Relaxed structures: GaAl2P2As

In GaAl2P2As, every Ga atom was replaced by B or In. Each began in the structure of GaAl2P2As, and the atoms and the lattice relaxed within its symmetry.

GaAl2P2As (P3m1), relaxed in HSE06 (VASP):
{"group": "P3m1", "cell": {"a": 3.907, "c": 19.263}, "sites": [["Al", "1b", "1/3", "2/3", 0.6651], ["Al", "1c", "2/3", "1/3", 0.1648], ["Al", "1c", "2/3", "1/3", 0.5015], ["Al", "1c", "2/3", "1/3", 0.8284], ["As", "1c", "2/3", "1/3", 0.2927], ["As", "1c", "2/3", "1/3", 0.9563], ["Ga", "1b", "1/3", "2/3", 0.0021], ["Ga", "1b", "1/3", "2/3", 0.3384], ["P", "1b", "1/3", "2/3", 0.1253], ["P", "1b", "1/3", "2/3", 0.4617], ["P", "1b", "1/3", "2/3", 0.7887], ["P", "1c", "2/3", "1/3", 0.625]]}

GaAl2P2As (P3m1), relaxed in PBEsol (VASP):
{"group": "P3m1", "cell": {"a": 3.903, "c": 19.247}, "sites": [["Al", "1b", "1/3", "2/3", 0.6651], ["Al", "1c", "2/3", "1/3", 0.1647], ["Al", "1c", "2/3", "1/3", 0.5012], ["Al", "1c", "2/3", "1/3", 0.8285], ["As", "1c", "2/3", "1/3", 0.2928], ["As", "1c", "2/3", "1/3", 0.9566], ["Ga", "1b", "1/3", "2/3", 0.0023], ["Ga", "1b", "1/3", "2/3", 0.3386], ["P", "1b", "1/3", "2/3", 0.1252], ["P", "1b", "1/3", "2/3", 0.4614], ["P", "1b", "1/3", "2/3", 0.7887], ["P", "1c", "2/3", "1/3", 0.6249]]}

GaAl2P2As (P3m1), relaxed in r2SCAN (VASP):
{"group": "P3m1", "cell": {"a": 3.905, "c": 19.273}, "sites": [["Al", "1b", "1/3", "2/3", 0.6652], ["Al", "1c", "2/3", "1/3", 0.1647], ["Al", "1c", "2/3", "1/3", 0.5013], ["Al", "1c", "2/3", "1/3", 0.8286], ["As", "1c", "2/3", "1/3", 0.2926], ["As", "1c", "2/3", "1/3", 0.9564], ["Ga", "1b", "1/3", "2/3", 0.0022], ["Ga", "1b", "1/3", "2/3", 0.3385], ["P", "1b", "1/3", "2/3", 0.1253], ["P", "1b", "1/3", "2/3", 0.4615], ["P", "1b", "1/3", "2/3", 0.7888], ["P", "1c", "2/3", "1/3", 0.6249]]}

BAl2P2As (P3m1), relaxed in HSE06 (VASP):
{"group": "P3m1", "cell": {"a": 3.685, "c": 18.566}, "sites": [["Al", "1b", "1/3", "2/3", 0.6656], ["Al", "1c", "2/3", "1/3", 0.1657], ["Al", "1c", "2/3", "1/3", 0.4908], ["Al", "1c", "2/3", "1/3", 0.8405], ["As", "1c", "2/3", "1/3", 0.2988], ["As", "1c", "2/3", "1/3", 0.9737], ["B", "1b", "1/3", "2/3", 0.0102], ["B", "1b", "1/3", "2/3", 0.3353], ["P", "1b", "1/3", "2/3", 0.1171], ["P", "1b", "1/3", "2/3", 0.4422], ["P", "1b", "1/3", "2/3", 0.7925], ["P", "1c", "2/3", "1/3", 0.6176]]}

BAl2P2As (P3m1), relaxed in PBEsol (VASP):
{"group": "P3m1", "cell": {"a": 3.681, "c": 18.6}, "sites": [["Al", "1b", "1/3", "2/3", 0.6657], ["Al", "1c", "2/3", "1/3", 0.1659], ["Al", "1c", "2/3", "1/3", 0.4909], ["Al", "1c", "2/3", "1/3", 0.8408], ["As", "1c", "2/3", "1/3", 0.299], ["As", "1c", "2/3", "1/3", 0.9739], ["B", "1b", "1/3", "2/3", 0.0102], ["B", "1b", "1/3", "2/3", 0.3353], ["P", "1b", "1/3", "2/3", 0.1168], ["P", "1b", "1/3", "2/3", 0.4418], ["P", "1b", "1/3", "2/3", 0.7924], ["P", "1c", "2/3", "1/3", 0.6173]]}

InAl2P2As (P3m1), relaxed in HSE06 (VASP):
{"group": "P3m1", "cell": {"a": 3.998, "c": 19.83}, "sites": [["Al", "1b", "1/3", "2/3", 0.6654], ["Al", "1c", "2/3", "1/3", 0.1648], ["Al", "1c", "2/3", "1/3", 0.508], ["Al", "1c", "2/3", "1/3", 0.8221], ["As", "1c", "2/3", "1/3", 0.2882], ["As", "1c", "2/3", "1/3", 0.9455], ["In", "1b", "1/3", "2/3", 0.3426], ["In", "1b", "1/3", "2/3", 0.9999], ["P", "1b", "1/3", "2/3", 0.1286], ["P", "1b", "1/3", "2/3", 0.4712], ["P", "1b", "1/3", "2/3", 0.7855], ["P", "1c", "2/3", "1/3", 0.6281]]}

InAl2P2As (P3m1), relaxed in PBEsol (VASP):
{"group": "P3m1", "cell": {"a": 3.994, "c": 19.806}, "sites": [["Al", "1b", "1/3", "2/3", 0.6652], ["Al", "1c", "2/3", "1/3", 0.1645], ["Al", "1c", "2/3", "1/3", 0.5079], ["Al", "1c", "2/3", "1/3", 0.8219], ["As", "1c", "2/3", "1/3", 0.2882], ["As", "1c", "2/3", "1/3", 0.9455], ["In", "1b", "1/3", "2/3", 0.0002], ["In", "1b", "1/3", "2/3", 0.343], ["P", "1b", "1/3", "2/3", 0.1287], ["P", "1b", "1/3", "2/3", 0.4713], ["P", "1b", "1/3", "2/3", 0.7855], ["P", "1c", "2/3", "1/3", 0.6281]]}

InAl2P2As (P3m1), relaxed in r2SCAN (VASP):
{"group": "P3m1", "cell": {"a": 3.998, "c": 19.862}, "sites": [["Al", "1b", "1/3", "2/3", 0.6655], ["Al", "1c", "2/3", "1/3", 0.1648], ["Al", "1c", "2/3", "1/3", 0.5081], ["Al", "1c", "2/3", "1/3", 0.8222], ["As", "1c", "2/3", "1/3", 0.2879], ["As", "1c", "2/3", "1/3", 0.9452], ["In", "1b", "1/3", "2/3", 0], ["In", "1b", "1/3", "2/3", 0.3427], ["P", "1b", "1/3", "2/3", 0.1287], ["P", "1b", "1/3", "2/3", 0.4713], ["P", "1b", "1/3", "2/3", 0.7854], ["P", "1c", "2/3", "1/3", 0.6281]]}

InAl2P2As (P3m1), held on the lattice of GaAl2P2As, relaxed in HSE06 (VASP):
{"group": "P3m1", "cell": {"a": 3.907, "c": 19.258}, "sites": [["Al", "1b", "1/3", "2/3", 0.6651], ["Al", "1c", "2/3", "1/3", 0.1641], ["Al", "1c", "2/3", "1/3", 0.5079], ["Al", "1c", "2/3", "1/3", 0.8212], ["As", "1c", "2/3", "1/3", 0.2878], ["As", "1c", "2/3", "1/3", 0.9448], ["In", "1b", "1/3", "2/3", 0.0004], ["In", "1b", "1/3", "2/3", 0.3433], ["P", "1b", "1/3", "2/3", 0.1292], ["P", "1b", "1/3", "2/3", 0.472], ["P", "1b", "1/3", "2/3", 0.7857], ["P", "1c", "2/3", "1/3", 0.6286]]}

InAl2P2As (P3m1), held on the lattice of GaAl2P2As, relaxed in PBEsol (VASP):
{"group": "P3m1", "cell": {"a": 3.903, "c": 19.247}, "sites": [["Al", "1b", "1/3", "2/3", 0.6649], ["Al", "1c", "2/3", "1/3", 0.1639], ["Al", "1c", "2/3", "1/3", 0.5077], ["Al", "1c", "2/3", "1/3", 0.8209], ["As", "1c", "2/3", "1/3", 0.2877], ["As", "1c", "2/3", "1/3", 0.9447], ["In", "1b", "1/3", "2/3", 0.0007], ["In", "1b", "1/3", "2/3", 0.3437], ["P", "1b", "1/3", "2/3", 0.1293], ["P", "1b", "1/3", "2/3", 0.4721], ["P", "1b", "1/3", "2/3", 0.7857], ["P", "1c", "2/3", "1/3", 0.6286]]}

InAl2P2As (P3m1), held on the lattice of GaAl2P2As, relaxed in r2SCAN (VASP):
{"group": "P3m1", "cell": {"a": 3.905, "c": 19.273}, "sites": [["Al", "1b", "1/3", "2/3", 0.6651], ["Al", "1c", "2/3", "1/3", 0.1641], ["Al", "1c", "2/3", "1/3", 0.508], ["Al", "1c", "2/3", "1/3", 0.8212], ["As", "1c", "2/3", "1/3", 0.2875], ["As", "1c", "2/3", "1/3", 0.9446], ["In", "1b", "1/3", "2/3", 0.0005], ["In", "1b", "1/3", "2/3", 0.3434], ["P", "1b", "1/3", "2/3", 0.1293], ["P", "1b", "1/3", "2/3", 0.4721], ["P", "1b", "1/3", "2/3", 0.7856], ["P", "1c", "2/3", "1/3", 0.6285]]}
